Computed properties of Nb2Sn3S7Se3 (Cm)

The starting structure is that of SnS2 (P-3m1), with 3/10 of the S replaced by Se and 2/5 of the Sn replaced by Nb in one ordered arrangement.

Our DFT code relaxed the cell in r2SCAN+D3(BJ), with our DFT code's soft PAW datasets, plane waves to 500 eV, Gaussian smearing of 0.1 eV. That geometry also served for the hybrid HSE06+D3(BJ) (our DFT code) and the hybrid HISS (our DFT code). A copy was also relaxed with rVV10 (our DFT code).

Computing times, on virtual CPUs of a shared AMD EPYC server
Method | k-points | One run
r2SCAN+D3(BJ) (our DFT code) | 9×9×2 | 1.7 min on 6 CPUs
r2SCAN+D3(BJ) (VASP) | 9×9×2 | not given
rVV10 (our DFT code) | 9×9×2 | 2.3 min on 2 CPUs
r2SCAN (our DFT code) | 9×9×2 | 1.9 min on 2 CPUs
HSE06+D3(BJ) (our DFT code) | 5×5×1 | 2.2 min on 2 CPUs
HISS (our DFT code) | 5×5×1 | 2.6 min on 2 CPUs
One run is the wall time to compute the 15-atom cell from scratch, at fixed geometry with those k-points, plus any analysis of its bands, orbitals and charges, which differs between methods.

The formation energy's elemental references include the S8 molecule. HISS is a doubly range-separated hybrid on PBE, with exact exchange only at middle range.

data_Nb2Sn3S7Se3
_symmetry_space_group_name_H-M 'Cm'
_symmetry_Int_Tables_number 8
_cell_length_a 13.563
_cell_length_b 3.609
_cell_length_c 14.515
_cell_angle_alpha 90
_cell_angle_beta 93.45
_cell_angle_gamma 90
loop_
_atom_site_label
_atom_site_fract_x
_atom_site_fract_y
_atom_site_fract_z
S1 0.1655 0 0.9133
S2 0.8336 0 0.0796
S3 0.7662 0 0.7201
S4 0.4342 0 0.882
S5 0.0463 0 0.6864
S6 0.953 0 0.2932
S7 0.6444 0 0.5068
Se1 0.3769 0 0.5358
Se2 0.5611 0 0.1168
Se3 0.2218 0 0.269
Nb1 0.2184 0 0.6077
Nb2 0.3771 0 0.1926
Sn1 0.0017 0 0.9941
Sn2 0.5987 0 0.8009
Sn3 0.8012 0 0.4018

Property | Method and value
Band gap (eV) | r2SCAN+D3(BJ) gives 0.09, HSE06+D3(BJ) gives 0.32, rVV10 gives 0.17, HISS gives 0.41
Formation energy (eV/atom) | r2SCAN+D3(BJ) gives −0.739, rVV10 gives −0.644
Volume per atom (Å³) | r2SCAN+D3(BJ) gives 23.64, rVV10 gives 24.44